Relaxed structures: NbN

In NbN, one N atom in 18 was replaced by C, O or Cl. All runs used one cell of 36 atoms, in which the atoms and the lattice relaxed.

C substituting for N in NbN (P-6m2), 1 in 18, relaxed in PBEsol (VASP):
{"group": "R3m", "cell": {"a": 8.815, "c": 17.117}, "sites": [["C", "3a", 0, 0, 0.1111], ["N", "3a", 0, 0, 0.2782], ["N", "3a", 0, 0, 0.4444], ["N", "3a", 0, 0, 0.611], ["N", "3a", 0, 0, 0.7778], ["N", "3a", 0, 0, 0.9441], ["N", "18c", 0.0007, 0.3334, 0.2778], ["N", "18c", 0.0008, 0.3334, 0.4444], ["Nb", "9b", 0.222, 0.4441, 0.6946], ["Nb", "9b", 0.2221, 0.1111, 0.3611], ["Nb", "9b", 0.2222, 0.4443, 0.5278], ["Nb", "9b", 0.2222, 0.4443, 0.861], ["Nb", "9b", 0.2222, 0.4444, 0.1944], ["Nb", "9b", 0.2222, 0.1111, 0.6944]]}

O substituting for N in NbN (P-6m2), 1 in 18, relaxed in PBEsol (VASP):
{"group": "R3m", "cell": {"a": 8.798, "c": 17.162}, "sites": [["N", "3a", 0, 0, 0.1111], ["N", "3a", 0, 0, 0.2777], ["N", "3a", 0, 0, 0.4444], ["N", "3a", 0, 0, 0.6112], ["N", "3a", 0, 0, 0.9444], ["N", "18c", 0.0005, 0.3335, 0.2778], ["N", "18c", 0.0011, 0.334, 0.4444], ["Nb", "9b", 0.2213, 0.4426, 0.5286], ["Nb", "9b", 0.2214, 0.4427, 0.3603], ["Nb", "9b", 0.2221, 0.4442, 0.6946], ["Nb", "9b", 0.2221, 0.1111, 0.5276], ["Nb", "9b", 0.2221, 0.1111, 0.3611], ["Nb", "9b", 0.2222, 0.4443, 0.8611], ["O", "3a", 0, 0, 0.7778]]}

Cl substituting for N in NbN (P-6m2), 1 in 18, relaxed in PBEsol (VASP):
{"group": "R3m", "cell": {"a": 8.869, "c": 17.267}, "sites": [["Cl", "3a", 0, 0, 0.7779], ["N", "3a", 0, 0, 0.1112], ["N", "3a", 0, 0, 0.2767], ["N", "3a", 0, 0, 0.4442], ["N", "3a", 0, 0, 0.6105], ["N", "3a", 0, 0, 0.9461], ["N", "18c", 0.0001, 0.3311, 0.4444], ["N", "18c", 0.0019, 0.3349, 0.9444], ["Nb", "9b", 0.2166, 0.4331, 0.3579], ["Nb", "9b", 0.2167, 0.4335, 0.5313], ["Nb", "9b", 0.2216, 0.1108, 0.361], ["Nb", "9b", 0.2217, 0.1108, 0.5272], ["Nb", "9b", 0.222, 0.444, 0.8608], ["Nb", "9b", 0.2222, 0.4444, 0.6952]]}
